Relaxed structures: La2Mn2O3Se2

In La2Mn2O3Se2, every Se atom was replaced by S or Te. Each began in the structure of La2Mn2O3Se2, and the atoms and the lattice relaxed within its symmetry.

La2Mn2O3Se2 (I4/mmm), spin-polarized, relaxed in HSE06:
{"group": "I4/mmm", "cell": {"a": 4.119, "c": 19.161}, "sites": [["La", "4e", 0, 0, 0.1877], ["Mn", "4c", 0, 0.5, 0], ["O", "2a", 0, 0, 0], ["O", "4d", 0, 0.5, 0.25], ["Se", "4e", 0, 0, 0.4005]]}

La2Mn2O3S2 (I4/mmm), spin-polarized, unstable to distortion according to a learned potential, relaxed in HSE06:
{"group": "I4/mmm", "cell": {"a": 4.081, "c": 18.345}, "sites": [["La", "4e", 0, 0, 0.1841], ["Mn", "4c", 0, 0.5, 0], ["O", "2a", 0, 0, 0], ["O", "4d", 0, 0.5, 0.25], ["S", "4e", 0, 0, 0.4032]]}

La2Mn2O3S2 (I4/mmm), spin-polarized, unstable to distortion according to a learned potential, relaxed in PBEsol:
{"group": "I4/mmm", "cell": {"a": 4.0, "c": 18.047}, "sites": [["La", "4e", 0, 0, 0.1816], ["Mn", "4c", 0, 0.5, 0], ["O", "2a", 0, 0, 0], ["O", "4d", 0, 0.5, 0.25], ["S", "4e", 0, 0, 0.4044]]}

La2Mn2O3S2 (I4/mmm), spin-polarized, unstable to distortion according to a learned potential, relaxed in r2SCAN:
{"group": "I4/mmm", "cell": {"a": 4.072, "c": 18.337}, "sites": [["La", "4e", 0, 0, 0.1831], ["Mn", "4c", 0, 0.5, 0], ["O", "2a", 0, 0, 0], ["O", "4d", 0, 0.5, 0.25], ["S", "4e", 0, 0, 0.4038]]}

La2Mn2O3Te2 (started in Immm), spin-polarized, relaxed in PBEsol:
{"group": "I4/mmm", "cell": {"a": 4.085, "c": 20.488}, "sites": [["La", "4e", 0, 0, 0.1915], ["Mn", "4c", 0, 0.5, 0], ["O", "2a", 0, 0, 0], ["O", "4d", 0, 0.5, 0.25], ["Te", "4e", 0, 0, 0.3995]]}

La2Mn2O3Te2 (started in Immm), spin-polarized, relaxed in r2SCAN:
{"group": "I4/mmm", "cell": {"a": 4.169, "c": 20.789}, "sites": [["La", "4e", 0, 0, 0.1929], ["Mn", "4c", 0, 0.5, 0], ["O", "2a", 0, 0, 0], ["O", "4d", 0, 0.5, 0.25], ["Te", "4e", 0, 0, 0.3985]]}

La2Mn2O3Te2 (I4/mmm), held on the lattice of La2Mn2O3Se2, spin-polarized, relaxed in HSE06:
{"group": "I4/mmm", "cell": {"a": 4.12, "c": 19.151}, "sites": [["La", "4e", 0, 0, 0.1901], ["Mn", "4c", 0, 0.5, 0], ["O", "2a", 0, 0, 0], ["O", "4d", 0, 0.5, 0.25], ["Te", "4e", 0, 0, 0.3956]]}

La2Mn2O3Te2 (I4/mmm), held on the lattice of La2Mn2O3Se2, spin-polarized, relaxed in PBEsol:
{"group": "I4/mmm", "cell": {"a": 4.038, "c": 18.875}, "sites": [["La", "4e", 0, 0, 0.1875], ["Mn", "4c", 0, 0.5, 0], ["O", "2a", 0, 0, 0], ["O", "4d", 0, 0.5, 0.25], ["Te", "4e", 0, 0, 0.3984]]}

La2Mn2O3Te2 (I4/mmm), held on the lattice of La2Mn2O3Se2, spin-polarized, relaxed in r2SCAN:
{"group": "I4/mmm", "cell": {"a": 4.11, "c": 19.151}, "sites": [["La", "4e", 0, 0, 0.1893], ["Mn", "4c", 0, 0.5, 0], ["O", "2a", 0, 0, 0], ["O", "4d", 0, 0.5, 0.25], ["Te", "4e", 0, 0, 0.3967]]}
